Relaxed structures: Li2Si

Films of Li2Si with (11-20) faces were cut to different thicknesses. Each has the bulk's composition, and bare surfaces. The in-plane lattice was held at the bulk's, and all atoms relaxed.

Li2Si (R-3m), relaxed in PBEsol (GPAW):
{"group": "R-3m", "cell": {"a": 4.332, "c": 18.428}, "sites": [["Li", "6c", 0, 0, 0.2053], ["Li", "6c", 0, 0, 0.3555], ["Si", "6c", 0, 0, 0.0618]]}

The (11-20) surface of Li2Si (R-3m), 4.3 Å film, relaxed in PBEsol (GPAW):
12
Lattice="6.6323 -0.0063 0 -2.8227 6.9518 0 0 0 15.1516" pbc="T T F"
Li 5.665 1.204 6.381
Li -1.855 5.741 6.381
Li 1.768 2.149 6.658
Si 4.128 3.168 6.715
Si -0.319 3.777 6.715
Li 2.042 4.796 6.658
Si 1.092 0.301 8.436
Si 2.717 6.644 8.436
Li 3.453 1.321 8.493
Li 0.356 5.625 8.493
Li -0.444 2.265 8.771
Li 4.253 4.68 8.771

The (11-20) surface of Li2Si (R-3m), 6.5 Å film, relaxed in PBEsol (GPAW):
18
Lattice="6.6323 -0.0063 0 -2.8227 6.9518 0 0 0 17.3033" pbc="T T F"
Li 5.584 1.101 6.505
Si 4.137 3.191 6.462
Si -0.328 3.754 6.462
Li -1.775 5.844 6.505
Li 1.791 2.136 6.706
Li 2.019 4.81 6.706
Si 1.088 0.412 8.652
Li 3.54 1.411 8.652
Li -0.561 2.444 8.652
Li 4.371 4.502 8.652
Li 0.27 5.534 8.652
Si 2.722 6.533 8.652
Li 1.791 2.136 10.597
Li 2.019 4.81 10.597
Li 5.584 1.101 10.798
Si 4.137 3.191 10.841
Si -0.328 3.754 10.841
Li -1.775 5.844 10.798

The (11-20) surface of Li2Si (R-3m), 8.6 Å film, relaxed in PBEsol (GPAW):
24
Lattice="6.6323 -0.0063 0 -2.8227 6.9518 0 0 0 19.4549" pbc="T T F"
Si 4.141 3.184 6.531
Si -0.332 3.762 6.531
Li 5.672 1.158 6.575
Li 1.808 2.118 6.641
Li 2.002 4.828 6.641
Li -1.863 5.787 6.575
Si 1.058 0.481 8.533
Si 2.751 6.464 8.533
Li 3.543 1.384 8.715
Li 0.267 5.561 8.715
Li -0.533 2.52 8.77
Li 4.342 4.426 8.77
Li 5.754 0.95 10.684
Li 1.678 2.085 10.74
Li 2.132 4.86 10.74
Li -1.944 5.996 10.684
Si 4.163 2.989 10.922
Si -0.353 3.957 10.922
Li 3.413 1.352 12.813
Li 0.397 5.594 12.813
Si 1.08 0.286 12.924
Li -0.451 2.312 12.88
Li 4.261 4.634 12.88
Si 2.73 6.66 12.924
